Relaxed structures: RbCrSe2

Films of RbCrSe2 with (11-20) faces were cut to different thicknesses. Each has the bulk's composition, and bare surfaces. Indices refer to the conventional cell of the ordered crystal (P-3m1). The in-plane lattice was held at the bulk's, and all atoms relaxed.

RbCrSe2 (P-3m1), spin-polarized, relaxed in PBEsol (Quantum ESPRESSO):
{"group": "P-3m1", "cell": {"a": 3.8, "c": 7.679}, "sites": [["Cr", "1b", 0, 0, 0.5], ["Rb", "1a", 0, 0, 0], ["Se", "2d", "1/3", "2/3", 0.3306]]}

The (11-20) surface of RbCrSe2 (P-3m1), 3.8 Å film, spin-polarized, relaxed in r2SCAN (VASP):
8
Lattice="7.8137 0 0 0 6.6582 0 0 0 14.9005" pbc="T T F"
Rb 0 3.329 5.831
Se 5.304 1.529 6.431
Se 2.509 5.129 6.431
Cr 3.907 3.329 7.307
Cr 3.907 0 7.593
Se 2.509 1.8 8.47
Se 5.304 4.858 8.47
Rb 0 0 9.069

The (11-20) surface of RbCrSe2 (P-3m1), 3.8 Å film, spin-polarized, relaxed in PBEsol (Quantum ESPRESSO):
8
Lattice="7.6789 0 0 0 6.5821 0 0 0 14.9005" pbc="T T F"
Rb 0 3.291 5.966
Se 5.095 1.549 6.266
Se 2.584 5.033 6.266
Cr 3.839 3.291 7.365
Cr 3.839 0 7.536
Se 2.584 1.742 8.634
Se 5.095 4.84 8.634
Rb 0 0 8.935

The (11-20) surface of RbCrSe2 (P-3m1), 5.7 Å film, spin-polarized, relaxed in r2SCAN (VASP):
12
Lattice="7.8137 0 0 0 6.6582 0 0 0 16.801" pbc="T T F"
Rb 0 3.329 5.874
Se 5.145 1.277 6.491
Se 2.669 5.381 6.491
Cr 3.907 3.329 6.905
Rb 0 0 8.4
Cr 3.907 0 8.4
Se 2.385 2.101 8.4
Se 5.429 4.557 8.4
Cr 3.907 3.329 9.896
Se 5.145 1.277 10.31
Se 2.669 5.381 10.31
Rb 0 3.329 10.927

The (11-20) surface of RbCrSe2 (P-3m1), 5.7 Å film, spin-polarized, relaxed in PBEsol (Quantum ESPRESSO):
12
Lattice="7.6789 0 0 0 6.5821 0 0 0 16.801" pbc="T T F"
Rb 0 3.291 5.91
Se 5.041 1.265 6.515
Se 2.638 5.317 6.515
Cr 3.839 3.291 6.932
Rb 0 0 8.4
Cr 3.839 0 8.4
Se 2.345 2.072 8.4
Se 5.334 4.51 8.4
Cr 3.839 3.291 9.869
Se 5.041 1.265 10.286
Se 2.638 5.317 10.286
Rb 0 3.291 10.891

The (11-20) surface of RbCrSe2 (P-3m1), 7.6 Å film, spin-polarized, relaxed in r2SCAN (VASP):
16
Lattice="7.8137 0 0 0 6.6582 0 0 0 18.7015" pbc="T T F"
Rb 0 3.329 5.819
Se 5.14 1.312 6.428
Se 2.674 5.346 6.428
Cr 3.907 3.329 6.948
Rb 0 0 8.091
Cr 3.907 0 8.293
Se 2.493 2.158 8.501
Se 5.321 4.5 8.501
Se 5.321 1.171 10.201
Se 2.493 5.487 10.201
Cr 3.907 3.329 10.408
Rb 0 3.329 10.61
Cr 3.907 0 11.753
Se 2.674 2.017 12.274
Se 5.14 4.641 12.274
Rb 0 0 12.883

The (11-20) surface of RbCrSe2 (P-3m1), 7.6 Å film, spin-polarized, relaxed in PBEsol (Quantum ESPRESSO):
16
Lattice="7.6789 0 0 0 6.5821 0 0 0 18.7015" pbc="T T F"
Rb 0 3.291 5.89
Se 5.029 1.287 6.477
Se 2.65 5.295 6.477
Cr 3.839 3.291 6.982
Rb 0 0 8.099
Cr 3.839 0 8.326
Se 2.45 2.128 8.52
Se 5.229 4.454 8.52
Se 5.229 1.163 10.181
Se 2.45 5.419 10.181
Cr 3.839 3.291 10.376
Rb 0 3.291 10.603
Cr 3.839 0 11.719
Se 2.65 2.004 12.224
Se 5.029 4.578 12.224
Rb 0 0 12.811
